Relaxed structures: GdZnAsO

Films of GdZnAsO with (100) faces were cut to different thicknesses. Each has the bulk's composition, and bare surfaces. The in-plane lattice was held at the bulk's, and all atoms relaxed.

The (100) surface of GdZnAsO (P4/nmm), 3.9 Å film, spin-polarized, relaxed in PBEsol:
8
Lattice="3.9343 0 0 0 8.7807 0 0 0 14.9672" pbc="T T F"
As 1.967 7.51 6.093
Zn 0 0.016 6.649
O 0 3.854 6.639
Gd 1.967 3.047 7.316
Gd 0 5.734 7.651
O 1.967 4.926 8.329
Zn 1.967 8.765 8.318
As 0 1.271 8.874

The (100) surface of GdZnAsO (P4/nmm), 3.9 Å film, spin-polarized, relaxed in r2SCAN:
8
Lattice="3.9671 0 0 0 8.9195 0 0 0 14.9672" pbc="T T F"
As 1.984 7.634 6.114
O 0 3.922 6.634
Zn 0 8.905 6.647
Gd 1.984 3.11 7.323
Gd 0 5.81 7.645
Zn 1.984 0.015 8.32
O 1.984 4.998 8.333
As 0 1.285 8.853

The (100) surface of GdZnAsO (P4/nmm), 5.9 Å film, spin-polarized, relaxed in PBEsol:
12
Lattice="3.9343 0 0 0 8.7807 0 0 0 16.9343" pbc="T T F"
As 1.967 7.33 6.266
O 0 4.268 6.565
Gd 1.967 3.349 6.703
Zn 0 8.592 6.698
As 0 1.667 8.467
O 1.967 4.565 8.467
Gd 0 5.651 8.467
Zn 1.967 8.565 8.467
Gd 1.967 3.349 10.231
Zn 0 8.592 10.236
O 0 4.268 10.369
As 1.967 7.33 10.668

The (100) surface of GdZnAsO (P4/nmm), 5.9 Å film, spin-polarized, relaxed in r2SCAN:
12
Lattice="3.9671 0 0 0 8.9195 0 0 0 16.9343" pbc="T T F"
As 1.984 7.473 6.271
O 0 4.325 6.557
Gd 1.984 3.41 6.694
Zn 0 8.713 6.686
As 0 1.667 8.467
O 1.984 4.634 8.467
Gd 0 5.727 8.467
Zn 1.984 8.722 8.467
Gd 1.984 3.41 10.241
Zn 0 8.713 10.248
O 0 4.325 10.377
As 1.984 7.473 10.664

The (100) surface of GdZnAsO (P4/nmm), 7.9 Å film, spin-polarized, relaxed in PBEsol:
16
Lattice="3.9343 0 0 0 8.7807 0 0 0 18.9015" pbc="T T F"
As 1.967 7.167 6.402
O 0 4.1 6.543
Zn 0 8.472 6.682
Gd 1.967 3.165 6.785
Gd 0 5.49 8.319
As 0 1.553 8.408
Zn 1.967 8.665 8.448
O 1.967 4.382 8.518
O 0 4.399 10.383
Zn 0 0.116 10.454
As 1.967 7.227 10.494
Gd 1.967 3.29 10.583
Gd 0 5.616 12.116
Zn 1.967 0.309 12.22
O 1.967 4.68 12.359
As 0 1.614 12.499

The (100) surface of GdZnAsO (P4/nmm), 7.9 Å film, spin-polarized, relaxed in r2SCAN:
16
Lattice="3.9671 0 0 0 8.9195 0 0 0 18.9015" pbc="T T F"
As 1.984 7.259 6.396
O 0 4.13 6.526
Zn 0 8.544 6.66
Gd 1.984 3.193 6.778
Gd 0 5.541 8.285
As 0 1.513 8.367
Zn 1.984 8.781 8.431
O 1.984 4.432 8.512
O 0 4.487 10.39
Zn 0 0.139 10.47
As 1.984 7.407 10.534
Gd 1.984 3.378 10.616
Gd 0 5.726 12.124
Zn 1.984 0.375 12.241
O 1.984 4.789 12.375
As 0 1.66 12.505
